Relaxed structures: InAl3O6

Biaxial strain was applied to InAl3O6 in the (010) plane. Positive strain is tensile. Indices refer to the conventional cell of the ordered crystal (Cm). The atoms and the rest of the lattice relaxed, so that the only stress is the imposed one.

InAl3O6 (Cm), relaxed in r2SCAN (VASP):
{"group": "Cm", "cell": {"a": 12.25, "b": 3.038, "c": 5.813, "beta": 102.85}, "sites": [["Al", "2a", 0.0851, 0, 0.7906], ["Al", "2a", 0.3477, 0, 0.6922], ["Al", "2a", 0.4013, 0.5, 0.1982], ["In", "2a", 0.1541, 0.5, 0.3215], ["O", "2a", 0.0072, 0.5, 0.7393], ["O", "2a", 0.1634, 0, 0.08], ["O", "2a", 0.1804, 0, 0.5974], ["O", "2a", 0.3362, 0.5, 0.4484], ["O", "2a", 0.3478, 0.5, 0.8887], ["O", "2a", 0.4768, 0, 0.2437]]}

InAl3O6 (Cm), +0.8% biaxial strain in the (010) plane, relaxed in r2SCAN (VASP):
{"group": "Cm", "cell": {"a": 12.348, "b": 3.025, "c": 5.86, "beta": 102.86}, "sites": [["Al", "2a", 0.0988, 0, 0.802], ["Al", "2a", 0.1519, 0.5, 0.3081], ["Al", "2a", 0.4145, 0.5, 0.2092], ["In", "2a", 0.346, 0, 0.6779], ["O", "2a", 0.0229, 0.5, 0.7556], ["O", "2a", 0.1515, 0, 0.111], ["O", "2a", 0.1643, 0, 0.5526], ["O", "2a", 0.3196, 0.5, 0.4018], ["O", "2a", 0.3378, 0.5, 0.9203], ["O", "2a", 0.4929, 0, 0.2614]]}

InAl3O6 (Cm), +0.8% biaxial strain in the (010) plane, relaxed in PBEsol (GPAW):
{"group": "Cm", "cell": {"a": 12.37, "b": 3.039, "c": 5.881, "beta": 103.03}, "sites": [["Al", "2a", 0.0995, 0, 0.8024], ["Al", "2a", 0.1524, 0.5, 0.3094], ["Al", "2a", 0.414, 0.5, 0.2082], ["In", "2a", 0.3462, 0, 0.6783], ["O", "2a", 0.0222, 0.5, 0.755], ["O", "2a", 0.1526, 0, 0.1124], ["O", "2a", 0.1647, 0, 0.5516], ["O", "2a", 0.32, 0.5, 0.4046], ["O", "2a", 0.3352, 0.5, 0.9176], ["O", "2a", 0.493, 0, 0.2605]]}

InAl3O6 (Cm), +1.6% biaxial strain in the (010) plane, relaxed in r2SCAN (VASP):
{"group": "Cm", "cell": {"a": 12.446, "b": 3.013, "c": 5.906, "beta": 102.86}, "sites": [["Al", "2a", 0.0989, 0, 0.8022], ["Al", "2a", 0.1513, 0.5, 0.3084], ["Al", "2a", 0.414, 0.5, 0.209], ["In", "2a", 0.3462, 0, 0.6773], ["O", "2a", 0.0228, 0.5, 0.7551], ["O", "2a", 0.1508, 0, 0.1109], ["O", "2a", 0.1646, 0, 0.5534], ["O", "2a", 0.3197, 0.5, 0.4013], ["O", "2a", 0.3389, 0.5, 0.9206], ["O", "2a", 0.4928, 0, 0.2618]]}

InAl3O6 (Cm), +1.6% biaxial strain in the (010) plane, relaxed in PBEsol (GPAW):
{"group": "Cm", "cell": {"a": 12.468, "b": 3.026, "c": 5.927, "beta": 103.03}, "sites": [["Al", "2a", 0.0863, 0, 0.792], ["Al", "2a", 0.348, 0, 0.6902], ["Al", "2a", 0.4005, 0.5, 0.1974], ["In", "2a", 0.1537, 0.5, 0.3224], ["O", "2a", 0.0069, 0.5, 0.7387], ["O", "2a", 0.1634, 0, 0.0822], ["O", "2a", 0.1801, 0, 0.5963], ["O", "2a", 0.3349, 0.5, 0.4474], ["O", "2a", 0.3481, 0.5, 0.8879], ["O", "2a", 0.478, 0, 0.2456]]}

InAl3O6 (Cm), +2.4% biaxial strain in the (010) plane, relaxed in r2SCAN (VASP):
{"group": "Cm", "cell": {"a": 12.544, "b": 3.001, "c": 5.953, "beta": 102.86}, "sites": [["Al", "2a", 0.0988, 0, 0.8024], ["Al", "2a", 0.1507, 0.5, 0.3086], ["Al", "2a", 0.4137, 0.5, 0.2088], ["In", "2a", 0.3463, 0, 0.6768], ["O", "2a", 0.0227, 0.5, 0.7546], ["O", "2a", 0.1502, 0, 0.1107], ["O", "2a", 0.165, 0, 0.5541], ["O", "2a", 0.3199, 0.5, 0.401], ["O", "2a", 0.34, 0.5, 0.9208], ["O", "2a", 0.4927, 0, 0.2622]]}

InAl3O6 (Cm), +2.4% biaxial strain in the (010) plane, relaxed in PBEsol (GPAW):
{"group": "Cm", "cell": {"a": 12.566, "b": 3.014, "c": 5.974, "beta": 103.03}, "sites": [["Al", "2a", 0.0995, 0, 0.8028], ["Al", "2a", 0.1514, 0.5, 0.31], ["Al", "2a", 0.4133, 0.5, 0.2079], ["In", "2a", 0.3463, 0, 0.6769], ["O", "2a", 0.0218, 0.5, 0.7539], ["O", "2a", 0.1512, 0, 0.1119], ["O", "2a", 0.1655, 0, 0.5535], ["O", "2a", 0.32, 0.5, 0.4031], ["O", "2a", 0.3379, 0.5, 0.9181], ["O", "2a", 0.4931, 0, 0.2619]]}

InAl3O6 (Cm), +2.4% biaxial strain in the (010) plane, other dimensions held, relaxed in r2SCAN (VASP):
{"group": "Cm", "cell": {"a": 12.544, "b": 3.038, "c": 5.953, "beta": 102.86}, "sites": [["Al", "2a", 0.0858, 0, 0.791], ["Al", "2a", 0.3495, 0, 0.6919], ["Al", "2a", 0.4021, 0.5, 0.1978], ["In", "2a", 0.1539, 0.5, 0.3234], ["O", "2a", 0.0077, 0.5, 0.7376], ["O", "2a", 0.1583, 0, 0.0803], ["O", "2a", 0.1802, 0, 0.5989], ["O", "2a", 0.3351, 0.5, 0.4452], ["O", "2a", 0.3505, 0.5, 0.8889], ["O", "2a", 0.4769, 0, 0.2451]]}

InAl3O6 (Cm), +2.4% biaxial strain in the (010) plane, other dimensions held, relaxed in PBEsol (GPAW):
{"group": "Cm", "cell": {"a": 12.566, "b": 3.053, "c": 5.974, "beta": 103.03}, "sites": [["Al", "2a", 0.086, 0, 0.7918], ["Al", "2a", 0.3488, 0, 0.6905], ["Al", "2a", 0.4016, 0.5, 0.1975], ["In", "2a", 0.1539, 0.5, 0.3233], ["O", "2a", 0.0074, 0.5, 0.7377], ["O", "2a", 0.1601, 0, 0.083], ["O", "2a", 0.1801, 0, 0.5967], ["O", "2a", 0.3346, 0.5, 0.4459], ["O", "2a", 0.3497, 0.5, 0.8877], ["O", "2a", 0.4777, 0, 0.2459]]}
